Relaxed structures: PtS

A uniaxial stress strained PtS along [100]. Positive strain is tensile. The atoms and the rest of the lattice relaxed, so that the only stress is the imposed one.

PtS (P42/mmc), relaxed in rVV10 (VASP):
{"group": "P4_2/mmc", "cell": {"a": 3.541, "c": 6.213}, "sites": [["Pt", "2c", 0, 0.5, 0], ["S", "2e", 0, 0, 0.25]]}

PtS (P42/mmc), relaxed in LDA (SIESTA):
{"group": "P4_2/mmc", "cell": {"a": 3.437, "c": 6.081}, "sites": [["Pt", "2c", 0, 0.5, 0], ["S", "2e", 0, 0, 0.25]]}

PtS (P42/mmc), -1% uniaxial strain along [100], relaxed in r2SCAN (our DFT code):
{"group": "Pmmm", "cell": {"a": 3.461, "b": 3.497, "c": 6.134}, "sites": [["Pt", "1d", 0.5, 0, 0.5], ["Pt", "1e", 0, 0.5, 0], ["S", "2q", 0, 0, 0.249]]}

PtS (P42/mmc), -1% uniaxial strain along [100], relaxed in PBEsol (our DFT code):
{"group": "Pmmm", "cell": {"a": 3.44, "b": 3.477, "c": 6.092}, "sites": [["Pt", "1d", 0.5, 0, 0.5], ["Pt", "1e", 0, 0.5, 0], ["S", "2q", 0, 0, 0.2489]]}

PtS (P42/mmc), -1% uniaxial strain along [100], relaxed in rVV10 (VASP):
{"group": "Pmmm", "cell": {"a": 3.506, "b": 3.543, "c": 6.237}, "sites": [["Pt", "1d", 0.5, 0, 0.5], ["Pt", "1e", 0, 0.5, 0], ["S", "2q", 0, 0, 0.249]]}

PtS (P42/mmc), -1% uniaxial strain along [100], relaxed in LDA (SIESTA):
{"group": "Pmmm", "cell": {"a": 3.403, "b": 3.438, "c": 6.107}, "sites": [["Pt", "1d", 0.5, 0, 0.5], ["Pt", "1e", 0, 0.5, 0], ["S", "2q", 0, 0, 0.2489]]}

PtS (P42/mmc), +1% uniaxial strain along [100], relaxed in r2SCAN (our DFT code):
{"group": "Pmmm", "cell": {"a": 3.494, "b": 3.531, "c": 6.089}, "sites": [["Pt", "1b", 0.5, 0, 0], ["Pt", "1g", 0, 0.5, 0.5], ["S", "2q", 0, 0, 0.251]]}

PtS (P42/mmc), +1% uniaxial strain along [100], relaxed in PBEsol (our DFT code):
{"group": "Pmmm", "cell": {"a": 3.474, "b": 3.51, "c": 6.043}, "sites": [["Pt", "1b", 0.5, 0, 0], ["Pt", "1g", 0, 0.5, 0.5], ["S", "2q", 0, 0, 0.2511]]}

PtS (P42/mmc), +1% uniaxial strain along [100], relaxed in rVV10 (VASP):
{"group": "Pmmm", "cell": {"a": 3.539, "b": 3.576, "c": 6.19}, "sites": [["Pt", "1b", 0.5, 0, 0], ["Pt", "1g", 0, 0.5, 0.5], ["S", "2q", 0, 0, 0.251]]}

PtS (P42/mmc), +1% uniaxial strain along [100], relaxed in LDA (SIESTA):
{"group": "Pmmm", "cell": {"a": 3.435, "b": 3.471, "c": 6.056}, "sites": [["Pt", "1b", 0.5, 0, 0], ["Pt", "1g", 0, 0.5, 0.5], ["S", "2q", 0, 0, 0.2511]]}

PtS (P42/mmc), +2% uniaxial strain along [100], relaxed in r2SCAN (our DFT code):
{"group": "Pmmm", "cell": {"a": 3.493, "b": 3.566, "c": 6.067}, "sites": [["Pt", "1b", 0.5, 0, 0], ["Pt", "1g", 0, 0.5, 0.5], ["S", "2q", 0, 0, 0.2519]]}

PtS (P42/mmc), +2% uniaxial strain along [100], relaxed in PBEsol (our DFT code):
{"group": "Pmmm", "cell": {"a": 3.472, "b": 3.545, "c": 6.019}, "sites": [["Pt", "1b", 0.5, 0, 0], ["Pt", "1g", 0, 0.5, 0.5], ["S", "2q", 0, 0, 0.2521]]}

PtS (P42/mmc), +2% uniaxial strain along [100], relaxed in rVV10 (VASP):
{"group": "Pmmm", "cell": {"a": 3.538, "b": 3.612, "c": 6.168}, "sites": [["Pt", "1b", 0.5, 0, 0], ["Pt", "1g", 0, 0.5, 0.5], ["S", "2q", 0, 0, 0.2519]]}

PtS (P42/mmc), +2% uniaxial strain along [100], relaxed in LDA (SIESTA):
{"group": "Pmmm", "cell": {"a": 3.433, "b": 3.506, "c": 6.032}, "sites": [["Pt", "1b", 0.5, 0, 0], ["Pt", "1g", 0, 0.5, 0.5], ["S", "2q", 0, 0, 0.2522]]}

PtS (P42/mmc), +2% uniaxial strain along [100], other dimensions held, relaxed in r2SCAN (our DFT code):
{"group": "Pmmm", "cell": {"a": 3.496, "b": 3.566, "c": 6.111}, "sites": [["Pt", "1b", 0.5, 0, 0], ["Pt", "1g", 0, 0.5, 0.5], ["S", "2q", 0, 0, 0.2518]]}

PtS (P42/mmc), +2% uniaxial strain along [100], other dimensions held, relaxed in PBEsol (our DFT code):
{"group": "Pmmm", "cell": {"a": 3.475, "b": 3.545, "c": 6.067}, "sites": [["Pt", "1b", 0.5, 0, 0], ["Pt", "1g", 0, 0.5, 0.5], ["S", "2q", 0, 0, 0.252]]}

PtS (P42/mmc), +2% uniaxial strain along [100], other dimensions held, relaxed in rVV10 (VASP):
{"group": "Pmmm", "cell": {"a": 3.541, "b": 3.612, "c": 6.213}, "sites": [["Pt", "1b", 0.5, 0, 0], ["Pt", "1g", 0, 0.5, 0.5], ["S", "2q", 0, 0, 0.2518]]}

PtS (P42/mmc), +2% uniaxial strain along [100], other dimensions held, relaxed in LDA (SIESTA):
{"group": "Pmmm", "cell": {"a": 3.437, "b": 3.506, "c": 6.081}, "sites": [["Pt", "1b", 0.5, 0, 0], ["Pt", "1g", 0, 0.5, 0.5], ["S", "2q", 0, 0, 0.252]]}
